Relaxed structures: BaLaS2F

In BaLaS2F, every Ba atom was replaced by Ca, Sr or Pb. Each began in the structure of BaLaS2F, and the atoms and the lattice relaxed within its symmetry.

BaLaS2F (P4/nmm), relaxed in optPBE-vdW (VASP):
{"group": "P4/nmm", "origin": 2, "cell": {"a": 4.244, "c": 14.667}, "sites": [["Ba", "2c", 0.25, 0.25, 0.8918], ["F", "2a", 0.25, 0.75, 0], ["La", "2c", 0.25, 0.25, 0.3801], ["S", "2c", 0.25, 0.25, 0.2023], ["S", "2c", 0.25, 0.25, 0.5923]]}

BaLaS2F (P4/nmm), relaxed in HISS+SOC (our DFT code):
{"group": "P4/nmm", "origin": 2, "cell": {"a": 4.208, "c": 14.668}, "sites": [["Ba", "2c", 0.25, 0.25, 0.8931], ["F", "2a", 0.25, 0.75, 0], ["La", "2c", 0.25, 0.25, 0.3789], ["S", "2c", 0.25, 0.25, 0.2024], ["S", "2c", 0.25, 0.25, 0.5908]]}

BaLaS2F (P4/nmm), relaxed in vdW-DF-cx (SIESTA):
{"group": "P4/nmm", "origin": 2, "cell": {"a": 4.206, "c": 14.302}, "sites": [["Ba", "2c", 0.25, 0.25, 0.8913], ["F", "2a", 0.25, 0.75, 0], ["La", "2c", 0.25, 0.25, 0.3802], ["S", "2c", 0.25, 0.25, 0.199], ["S", "2c", 0.25, 0.25, 0.5947]]}

CaLaS2F (P4/nmm), relaxed in PBEsol (our DFT code):
{"group": "P4/nmm", "origin": 2, "cell": {"a": 3.983, "c": 13.94}, "sites": [["Ca", "2c", 0.25, 0.25, 0.911], ["F", "2a", 0.25, 0.75, 0], ["La", "2c", 0.25, 0.25, 0.3669], ["S", "2c", 0.25, 0.25, 0.1805], ["S", "2c", 0.25, 0.25, 0.5906]]}

CaLaS2F (P4/nmm), relaxed in r2SCAN (our DFT code):
{"group": "P4/nmm", "origin": 2, "cell": {"a": 4.031, "c": 14.071}, "sites": [["Ca", "2c", 0.25, 0.25, 0.9122], ["F", "2a", 0.25, 0.75, 0], ["La", "2c", 0.25, 0.25, 0.3657], ["S", "2c", 0.25, 0.25, 0.1801], ["S", "2c", 0.25, 0.25, 0.5922]]}

CaLaS2F (P4/nmm), relaxed in r2SCAN+SOC (our DFT code):
{"group": "P4/nmm", "origin": 2, "cell": {"a": 4.031, "c": 14.072}, "sites": [["Ca", "2c", 0.25, 0.25, 0.9122], ["F", "2a", 0.25, 0.75, 0], ["La", "2c", 0.25, 0.25, 0.3657], ["S", "2c", 0.25, 0.25, 0.1801], ["S", "2c", 0.25, 0.25, 0.5922]]}

CaLaS2F (P4/nmm), relaxed in HISS+SOC (our DFT code):
{"group": "P4/nmm", "origin": 2, "cell": {"a": 4.022, "c": 14.088}, "sites": [["Ca", "2c", 0.25, 0.25, 0.9119], ["F", "2a", 0.25, 0.75, 0], ["La", "2c", 0.25, 0.25, 0.366], ["S", "2c", 0.25, 0.25, 0.1814], ["S", "2c", 0.25, 0.25, 0.5916]]}

CaLaS2F (P4/nmm), relaxed in vdW-DF-cx (SIESTA):
{"group": "P4/nmm", "origin": 2, "cell": {"a": 4.002, "c": 13.923}, "sites": [["Ca", "2c", 0.25, 0.25, 0.9101], ["F", "2a", 0.25, 0.75, 0], ["La", "2c", 0.25, 0.25, 0.3673], ["S", "2c", 0.25, 0.25, 0.1795], ["S", "2c", 0.25, 0.25, 0.5909]]}

SrLaS2F (P4/nmm), unstable to distortion according to a learned potential, relaxed in PBEsol (our DFT code):
{"group": "P4/nmm", "origin": 2, "cell": {"a": 4.075, "c": 14.127}, "sites": [["F", "2a", 0.25, 0.75, 0], ["La", "2c", 0.25, 0.25, 0.3731], ["S", "2c", 0.25, 0.25, 0.1899], ["S", "2c", 0.25, 0.25, 0.5921], ["Sr", "2c", 0.25, 0.25, 0.9018]]}

SrLaS2F (P4/nmm), unstable to distortion according to a learned potential, relaxed in r2SCAN (our DFT code):
{"group": "P4/nmm", "origin": 2, "cell": {"a": 4.126, "c": 14.273}, "sites": [["F", "2a", 0.25, 0.75, 0], ["La", "2c", 0.25, 0.25, 0.3722], ["S", "2c", 0.25, 0.25, 0.1896], ["S", "2c", 0.25, 0.25, 0.5929], ["Sr", "2c", 0.25, 0.25, 0.9028]]}

SrLaS2F (P4/nmm), unstable to distortion according to a learned potential, relaxed in r2SCAN+SOC (our DFT code):
{"group": "P4/nmm", "origin": 2, "cell": {"a": 4.125, "c": 14.274}, "sites": [["F", "2a", 0.25, 0.75, 0], ["La", "2c", 0.25, 0.25, 0.3722], ["S", "2c", 0.25, 0.25, 0.1896], ["S", "2c", 0.25, 0.25, 0.5929], ["Sr", "2c", 0.25, 0.25, 0.9028]]}

SrLaS2F (P4/nmm), unstable to distortion according to a learned potential, relaxed in HISS+SOC (our DFT code):
{"group": "P4/nmm", "origin": 2, "cell": {"a": 4.108, "c": 14.307}, "sites": [["F", "2a", 0.25, 0.75, 0], ["La", "2c", 0.25, 0.25, 0.372], ["S", "2c", 0.25, 0.25, 0.1906], ["S", "2c", 0.25, 0.25, 0.5918], ["Sr", "2c", 0.25, 0.25, 0.9028]]}

SrLaS2F (P4/nmm), unstable to distortion according to a learned potential, relaxed in vdW-DF-cx (SIESTA):
{"group": "P4/nmm", "origin": 2, "cell": {"a": 4.101, "c": 14.058}, "sites": [["F", "2a", 0.25, 0.75, 0], ["La", "2c", 0.25, 0.25, 0.3735], ["S", "2c", 0.25, 0.25, 0.1885], ["S", "2c", 0.25, 0.25, 0.5935], ["Sr", "2c", 0.25, 0.25, 0.901]]}

PbLaS2F (P4/nmm), unstable to distortion according to a learned potential, relaxed in PBEsol (our DFT code):
{"group": "P4/nmm", "origin": 2, "cell": {"a": 4.055, "c": 14.219}, "sites": [["F", "2a", 0.25, 0.75, 0], ["La", "2c", 0.25, 0.25, 0.3739], ["Pb", "2c", 0.25, 0.25, 0.8945], ["S", "2c", 0.25, 0.25, 0.1903], ["S", "2c", 0.25, 0.25, 0.5897]]}

PbLaS2F (P4/nmm), unstable to distortion according to a learned potential, relaxed in r2SCAN (our DFT code):
{"group": "P4/nmm", "origin": 2, "cell": {"a": 4.116, "c": 14.343}, "sites": [["F", "2a", 0.25, 0.75, 0], ["La", "2c", 0.25, 0.25, 0.3722], ["Pb", "2c", 0.25, 0.25, 0.8967], ["S", "2c", 0.25, 0.25, 0.1899], ["S", "2c", 0.25, 0.25, 0.5913]]}

PbLaS2F (P4/nmm), unstable to distortion according to a learned potential, relaxed in optPBE-vdW (VASP):
{"group": "P4/nmm", "origin": 2, "cell": {"a": 4.138, "c": 14.467}, "sites": [["F", "2a", 0.25, 0.75, 0], ["La", "2c", 0.25, 0.25, 0.3738], ["Pb", "2c", 0.25, 0.25, 0.8948], ["S", "2c", 0.25, 0.25, 0.1925], ["S", "2c", 0.25, 0.25, 0.5909]]}

PbLaS2F (P4/nmm), unstable to distortion according to a learned potential, relaxed in r2SCAN+SOC (our DFT code):
{"group": "P4/nmm", "origin": 2, "cell": {"a": 4.113, "c": 14.343}, "sites": [["F", "2a", 0.25, 0.75, 0], ["La", "2c", 0.25, 0.25, 0.3721], ["Pb", "2c", 0.25, 0.25, 0.8966], ["S", "2c", 0.25, 0.25, 0.1898], ["S", "2c", 0.25, 0.25, 0.5912]]}

PbLaS2F (P4/nmm), unstable to distortion according to a learned potential, relaxed in HISS+SOC (our DFT code):
{"group": "P4/nmm", "origin": 2, "cell": {"a": 4.094, "c": 14.367}, "sites": [["F", "2a", 0.25, 0.75, 0], ["La", "2c", 0.25, 0.25, 0.3717], ["Pb", "2c", 0.25, 0.25, 0.8964], ["S", "2c", 0.25, 0.25, 0.1905], ["S", "2c", 0.25, 0.25, 0.5904]]}

PbLaS2F (P4/nmm), unstable to distortion according to a learned potential, relaxed in vdW-DF-cx (SIESTA):
{"group": "P4/nmm", "origin": 2, "cell": {"a": 4.088, "c": 14.131}, "sites": [["F", "2a", 0.25, 0.75, 0], ["La", "2c", 0.25, 0.25, 0.3741], ["Pb", "2c", 0.25, 0.25, 0.8936], ["S", "2c", 0.25, 0.25, 0.1887], ["S", "2c", 0.25, 0.25, 0.5915]]}

PbLaS2F (P4/nmm), held on the lattice of BaLaS2F, relaxed in HSE06 (our DFT code):
{"group": "P4/nmm", "origin": 2, "cell": {"a": 4.216, "c": 14.69}, "sites": [["F", "2a", 0.25, 0.75, 0], ["La", "2c", 0.25, 0.25, 0.3733], ["Pb", "2c", 0.25, 0.25, 0.8983], ["S", "2c", 0.25, 0.25, 0.1942], ["S", "2c", 0.25, 0.25, 0.5908]]}

PbLaS2F (P4/nmm), held on the lattice of BaLaS2F, relaxed in PBEsol (our DFT code):
{"group": "P4/nmm", "origin": 2, "cell": {"a": 4.172, "c": 14.44}, "sites": [["F", "2a", 0.25, 0.75, 0], ["La", "2c", 0.25, 0.25, 0.3741], ["Pb", "2c", 0.25, 0.25, 0.8973], ["S", "2c", 0.25, 0.25, 0.1923], ["S", "2c", 0.25, 0.25, 0.5905]]}

PbLaS2F (P4/nmm), held on the lattice of BaLaS2F, relaxed in r2SCAN (our DFT code):
{"group": "P4/nmm", "origin": 2, "cell": {"a": 4.232, "c": 14.611}, "sites": [["F", "2a", 0.25, 0.75, 0], ["La", "2c", 0.25, 0.25, 0.3729], ["Pb", "2c", 0.25, 0.25, 0.8994], ["S", "2c", 0.25, 0.25, 0.1921], ["S", "2c", 0.25, 0.25, 0.5917]]}

PbLaS2F (P4/nmm), held on the lattice of BaLaS2F, relaxed in r2SCAN+SOC (our DFT code):
{"group": "P4/nmm", "origin": 2, "cell": {"a": 4.231, "c": 14.615}, "sites": [["F", "2a", 0.25, 0.75, 0], ["La", "2c", 0.25, 0.25, 0.3729], ["Pb", "2c", 0.25, 0.25, 0.8993], ["S", "2c", 0.25, 0.25, 0.1921], ["S", "2c", 0.25, 0.25, 0.5916]]}

PbLaS2F (P4/nmm), held on the lattice of BaLaS2F, relaxed in HISS+SOC (our DFT code):
{"group": "P4/nmm", "origin": 2, "cell": {"a": 4.208, "c": 14.653}, "sites": [["F", "2a", 0.25, 0.75, 0], ["La", "2c", 0.25, 0.25, 0.3726], ["Pb", "2c", 0.25, 0.25, 0.8988], ["S", "2c", 0.25, 0.25, 0.193], ["S", "2c", 0.25, 0.25, 0.5908]]}

PbLaS2F (P4/nmm), held on the lattice of BaLaS2F, relaxed in vdW-DF-cx (SIESTA):
{"group": "P4/nmm", "origin": 2, "cell": {"a": 4.206, "c": 14.301}, "sites": [["F", "2a", 0.25, 0.75, 0], ["La", "2c", 0.25, 0.25, 0.3741], ["Pb", "2c", 0.25, 0.25, 0.8962], ["S", "2c", 0.25, 0.25, 0.1899], ["S", "2c", 0.25, 0.25, 0.5922]]}
